Relaxed structures: Eu2OI2

In Eu2OI2, one O atom in 6 was replaced by N or F. All runs used one cell of 30 atoms, in which the atoms and the lattice relaxed.

Eu2OI2 (Ibam), spin-polarized, relaxed in PBEsol:
{"group": "Ibam", "cell": {"a": 7.309, "b": 12.516, "c": 6.253}, "sites": [["Eu", "8j", 0.1771, 0.0906, 0.5], ["I", "8j", 0.1465, 0.3512, 0.5], ["O", "4a", 0, 0, 0.25]]}

Eu2OI2 (Ibam), spin-polarized, relaxed in r2SCAN:
{"group": "Ibam", "cell": {"a": 7.497, "b": 12.813, "c": 6.404}, "sites": [["Eu", "8j", 0.1733, 0.0896, 0.5], ["I", "8j", 0.15, 0.3508, 0.5], ["O", "4a", 0, 0, 0.25]]}

N substituting for O in Eu2OI2 (Ibam), 1 in 6, spin-polarized, relaxed in PBEsol:
{"group": "I222", "cell": {"a": 7.422, "b": 12.433, "c": 18.709}, "sites": [["Eu", "8k", 0.1749, 0.0882, 0.9189], ["Eu", "8k", 0.176, 0.0902, 0.2494], ["Eu", "8k", 0.176, 0.0907, 0.5834], ["I", "8k", 0.1384, 0.3511, 0.5848], ["I", "8k", 0.146, 0.352, 0.2483], ["I", "8k", 0.1462, 0.352, 0.9171], ["N", "2a", 0, 0, 0], ["O", "2c", 0, 0, 0.5], ["O", "4i", 0, 0, 0.1669], ["O", "4i", 0, 0, 0.3331]]}

N substituting for O in Eu2OI2 (Ibam), 1 in 6, spin-polarized, relaxed in r2SCAN:
{"group": "I222", "cell": {"a": 7.637, "b": 12.709, "c": 19.109}, "sites": [["Eu", "8k", 0.1716, 0.0895, 0.2493], ["Eu", "8k", 0.1717, 0.0868, 0.9191], ["Eu", "8k", 0.1722, 0.0897, 0.5834], ["I", "8k", 0.1404, 0.3508, 0.5852], ["I", "8k", 0.1503, 0.3513, 0.9171], ["I", "8k", 0.1512, 0.3517, 0.2481], ["N", "2a", 0, 0, 0], ["O", "2c", 0, 0, 0.5], ["O", "4i", 0, 0, 0.1666], ["O", "4i", 0, 0, 0.3331]]}

F substituting for O in Eu2OI2 (Ibam), 1 in 6, spin-polarized, relaxed in PBEsol:
{"group": "I222", "cell": {"a": 7.154, "b": 12.647, "c": 18.824}, "sites": [["Eu", "8k", 0.1768, 0.0915, 0.5832], ["Eu", "8k", 0.18, 0.0905, 0.2512], ["Eu", "8k", 0.187, 0.0961, 0.9091], ["F", "2a", 0, 0, 0], ["I", "8k", 0.1458, 0.3494, 0.2503], ["I", "8k", 0.1492, 0.3515, 0.9167], ["I", "8k", 0.1617, 0.3526, 0.5805], ["O", "2c", 0, 0, 0.5], ["O", "4i", 0, 0, 0.1671], ["O", "4i", 0, 0, 0.3334]]}

F substituting for O in Eu2OI2 (Ibam), 1 in 6, spin-polarized, relaxed in r2SCAN:
{"group": "I222", "cell": {"a": 7.308, "b": 12.956, "c": 19.25}, "sites": [["Eu", "8k", 0.1741, 0.0904, 0.5832], ["Eu", "8k", 0.1777, 0.0893, 0.2512], ["Eu", "8k", 0.1831, 0.0953, 0.9092], ["F", "2a", 0, 0, 0], ["I", "8k", 0.1487, 0.3489, 0.2509], ["I", "8k", 0.1522, 0.351, 0.9165], ["I", "8k", 0.1661, 0.3526, 0.58], ["O", "2c", 0, 0, 0.5], ["O", "4i", 0, 0, 0.1669], ["O", "4i", 0, 0, 0.3333]]}
